Relaxed structures: BiSb3Te6

Films of BiSb3Te6 with (010) faces were cut to different thicknesses. Each has the bulk's composition, and bare surfaces. Indices refer to the conventional cell of the ordered crystal (Cm). The in-plane lattice was held at the bulk's, and all atoms relaxed.

BiSb3Te6 (Cm), relaxed in PBEsol (VASP):
{"group": "Cm", "cell": {"a": 15.184, "b": 4.254, "c": 9.746, "beta": 94.78}, "sites": [["Bi", "2a", 0.2738, 0.5, 0.8022], ["Sb", "2a", 0.0227, 0, 0.7894], ["Sb", "2a", 0.2281, 0, 0.1931], ["Sb", "2a", 0.4803, 0.5, 0.2138], ["Te", "2a", 0.0727, 0.5, 0.3734], ["Te", "2a", 0.1321, 0.5, 0.9953], ["Te", "2a", 0.1706, 0, 0.6241], ["Te", "2a", 0.326, 0.5, 0.3674], ["Te", "2a", 0.3669, 0, 0.0108], ["Te", "2a", 0.4266, 0, 0.6305]]}

The (010) surface of BiSb3Te6 (Cm), 4.3 Å film, relaxed in PBEsol (VASP):
20
Lattice="9.7364 -0.027 0 -1.2258 15.1432 0 0 0 15.1275" pbc="T T F"
Te 2.791 4.751 6.039
Te 9.406 1.592 6.194
Te -0.928 12.697 6.162
Sb 7.841 4.825 6.626
Sb 7.26 8.987 6.612
Te 3.623 0.705 6.697
Te 5.769 6.697 7.136
Sb 1.055 6.753 7.1
Bi 1.155 10.351 7.327
Te 5.807 3.078 7.518
Te 5.194 10.65 7.61
Bi 1.768 2.779 7.801
Sb 0.442 14.325 8.028
Te 5.157 14.269 7.991
Te 3.01 8.276 8.431
Sb 7.872 1.415 8.515
Sb 7.228 12.397 8.501
Te 8.793 9.163 8.934
Te -0.315 5.125 8.965
Te 2.178 12.323 9.089

The (010) surface of BiSb3Te6 (Cm), 6.4 Å film, relaxed in PBEsol (VASP):
30
Lattice="9.7364 -0.027 0 -1.2258 15.1432 0 0 0 17.255" pbc="T T F"
Te 4.088 5.323 6.434
Sb 7.019 8.176 6.427
Te 5.096 10.205 6.425
Bi 0.46 10.928 6.439
Te 8.147 12.893 6.392
Te 4.136 13.951 6.405
Te 3.175 0.563 6.532
Sb 2.176 7.33 6.501
Te 0.417 2.501 6.556
Sb 7.841 3.923 7.215
Te 5.765 2.437 8.628
Bi 2.391 3.577 8.628
Te 0.648 6.102 8.628
Te 5.898 6.658 8.628
Te 3.348 8.917 8.628
Te 8.712 9.31 8.628
Sb 6.631 11.764 8.628
Te 1.952 12.24 8.628
Sb 5.712 14.641 8.628
Sb 0.262 14.65 8.628
Sb 7.841 3.923 10.04
Te 3.175 0.563 10.723
Te 0.417 2.501 10.699
Te 4.088 5.323 10.821
Sb 2.176 7.33 10.754
Sb 7.019 8.176 10.828
Te 5.096 10.205 10.831
Bi 0.46 10.928 10.816
Te 4.136 13.951 10.85
Te 8.147 12.893 10.863

The (010) surface of BiSb3Te6 (Cm), 8.5 Å film, relaxed in PBEsol (VASP):
40
Lattice="9.7364 -0.027 0 -1.2258 15.1432 0 0 0 19.3826" pbc="T T F"
Te 2.719 5.097 5.974
Te 5.465 10.354 6.023
Te -0.615 12.833 6.006
Te 3.518 0.989 6.205
Te 5.019 14.197 6.526
Te 9.306 1.903 6.622
Sb 7.197 8.222 6.687
Bi 1.283 10.659 7.062
Sb 1.063 6.998 7.166
Sb 7.494 4.361 7.262
Sb 6.808 12.186 7.653
Bi 2.075 3.04 7.916
Sb 0.703 14.649 7.96
Te 5.62 6.557 8.317
Sb 7.58 0.494 8.524
Te 8.758 9.576 8.663
Te 2.556 12.565 8.819
Te 2.791 8.478 8.9
Te 5.902 2.822 9.022
Te -0.135 5.181 9.029
Te 5.289 10.394 10.361
Te -0.748 12.753 10.353
Te 3.404 0.906 10.482
Te 3.169 4.993 10.564
Te 9.371 2.005 10.719
Sb 6.967 8.065 10.858
Te 5.007 14.129 11.065
Sb 1.316 7.077 11.423
Bi 1.462 10.612 11.466
Sb 7.421 4.614 11.73
Sb 6.881 11.932 12.121
Sb 0.45 14.569 12.217
Bi 1.896 3.088 12.321
Sb 7.81 0.651 12.696
Te 8.693 9.475 12.761
Te 5.632 6.626 12.857
Te 2.906 8.56 13.177
Te 6.078 2.782 13.359
Te -0.002 5.262 13.377
Te 2.106 12.668 13.409
